Relaxed structures: NaSr2OsS6

Hydrostatic pressure was applied to NaSr2OsS6. The atoms and the lattice relaxed at each pressure.

NaSr2OsS6 (Fm-3m), at 1.5 GPa, relaxed in PBEsol (Quantum ESPRESSO):
{"group": "Fm-3m", "cell": {"a": 9.503}, "sites": [["Na", "4b", 0, 0, 0.5], ["Os", "4a", 0, 0, 0], ["S", "24e", 0, 0, 0.2415], ["Sr", "8c", 0.25, 0.25, 0.25]]}

NaSr2OsS6 (Fm-3m), at 3 GPa, relaxed in PBEsol (Quantum ESPRESSO):
{"group": "Fm-3m", "cell": {"a": 9.433}, "sites": [["Na", "4b", 0, 0, 0.5], ["Os", "4a", 0, 0, 0], ["S", "24e", 0, 0, 0.2424], ["Sr", "8c", 0.25, 0.25, 0.25]]}

NaSr2OsS6 (Fm-3m), at 6 GPa, relaxed in PBEsol (Quantum ESPRESSO):
{"group": "Fm-3m", "cell": {"a": 9.309}, "sites": [["Na", "4b", 0, 0, 0.5], ["Os", "4a", 0, 0, 0], ["S", "24e", 0, 0, 0.2441], ["Sr", "8c", 0.25, 0.25, 0.25]]}
